Relaxed structures: TiNb

Superlattices of TiNb and TiTa were built with (010) interfaces. Each has n planes of Nb and then n of Ta, and n was varied. Indices refer to the conventional cell of the ordered crystal (Pmmn). On the cubic axes of the simpler crystal in which Ti and Nb aren't told apart, (010) is of the type {110}. Each stands free: its atoms and lattice relaxed, so the two kinds of layer share one in-plane lattice. The two pure crystals are given unstrained, in the same structure.

TiNb (Pmmn), unstable to distortion according to a learned potential, relaxed in r2SCAN:
{"group": "Pmmn", "origin": 2, "cell": {"a": 3.324, "b": 4.714, "c": 8.969}, "sites": [["Nb", "2a", 0.25, 0.25, 0.5077], ["Nb", "2b", 0.25, 0.75, 0.2499], ["Ti", "2a", 0.25, 0.25, 0.9896], ["Ti", "2b", 0.25, 0.75, 0.7498]]}

Ti2TaNb (Pmm2), 1 + 1 superlattice, unstable to distortion according to a learned potential, relaxed in PBEsol:
{"group": "Pmm2", "cell": {"a": 3.299, "b": 4.457, "c": 9.275}, "sites": [["Nb", "1b", 0, 0.5, 0.2362], ["Nb", "1d", 0.5, 0.5, 0.4903], ["Ta", "1a", 0, 0, 0.5122], ["Ta", "1c", 0.5, 0, 0.7666], ["Ti", "1a", 0, 0, 0.0144], ["Ti", "1b", 0, 0.5, 0.7361], ["Ti", "1c", 0.5, 0, 0.2608], ["Ti", "1d", 0.5, 0.5, 0.9834]]}

Ti2TaNb (P21/m), 2 + 2 superlattice, unstable to distortion according to a learned potential, relaxed in PBEsol:
{"group": "P2_1/m", "cell": {"a": 8.889, "b": 3.303, "c": 9.285, "beta": 90.06}, "sites": [["Nb", "2e", 0.1239, 0.75, 0.5075], ["Nb", "2e", 0.1261, 0.25, 0.7631], ["Ta", "2e", 0.3742, 0.25, 0.4857], ["Ta", "2e", 0.3756, 0.75, 0.2323], ["Ti", "2e", 0.1233, 0.25, 0.258], ["Ti", "2e", 0.1278, 0.75, 0.0109], ["Ti", "2e", 0.3739, 0.75, 0.7347], ["Ti", "2e", 0.3779, 0.25, 0.9806]]}

TiTa (Pmmn), relaxed in r2SCAN:
{"group": "Pmmn", "origin": 2, "cell": {"a": 3.355, "b": 4.478, "c": 9.377}, "sites": [["Ta", "2a", 0.25, 0.25, 0.5139], ["Ta", "2b", 0.25, 0.75, 0.2318], ["Ti", "2a", 0.25, 0.25, 0.0203], ["Ti", "2b", 0.25, 0.75, 0.7333]]}
